Crystal record: W2Co3Ir (R-3m)

This crystal was built from NbCo2 (Fd-3m) by replacing Nb by W, then replacing 25% of the Co by Ir in an ordered pattern.

VASP relaxed the cell in PBEsol, with PBE PAW potentials (Co, W_sv, Ir), a 450 eV cutoff, Gaussian smearing of 0.1 eV. A copy was also relaxed with the machine-learned potential PET-OMat-S.

Computing times, on virtual CPUs of a shared Intel Xeon (Granite Rapids) server
Method | k-points | One run
PBEsol (VASP) | 10×10×10 | 2.9 min on 2 CPUs
PET-OMat-S | n/a | under 1 s on 1 CPU
One run is the wall time to compute the 6-atom cell from scratch, at fixed geometry with those k-points, plus any analysis of its bands, orbitals and charges, which differs between methods.

A machine-learned potential finds that this structure, once disturbed, distorts and gains at least 37 meV per atom. The density of states is a broadened average over interpolated bands, and can be 20% or more from the value at the Fermi level itself. Bulk W2Co3Ir was computed with parallel spins. At its relaxed geometry under PBEsol, one antiparallel start ends within 15 meV per magnetic atom, so the true order is left open.

Formation energy (eV/atom): PBEsol gives −0.017, PET-OMat-S gives 0.018
Spin moment per atom (μB): PBEsol gives 0.36
Volume per atom (Å³): PBEsol gives 12.55, PET-OMat-S gives 12.92
Bulk modulus (GPa): PET-OMat-S gives 254
Density of states within 0.4 eV of E_F (states/eV per atom): PBEsol gives 1.37

It has no band gap in PBEsol, and the states at the Fermi level are mainly Co d.

At 0 K, PET-OMat-S finds it unstable, with imaginary vibration at the zone centre (down to 105i cm⁻¹).

The crystal is trigonal, R-3m (No. 166, hexagonal axes), with a = 4.660 Å, c = 12.012 Å. Its sites are Ir 3a (0, 0, 0); Co 9d (0, 1/2, 1/2); W 6c (0, 0, 0.3800).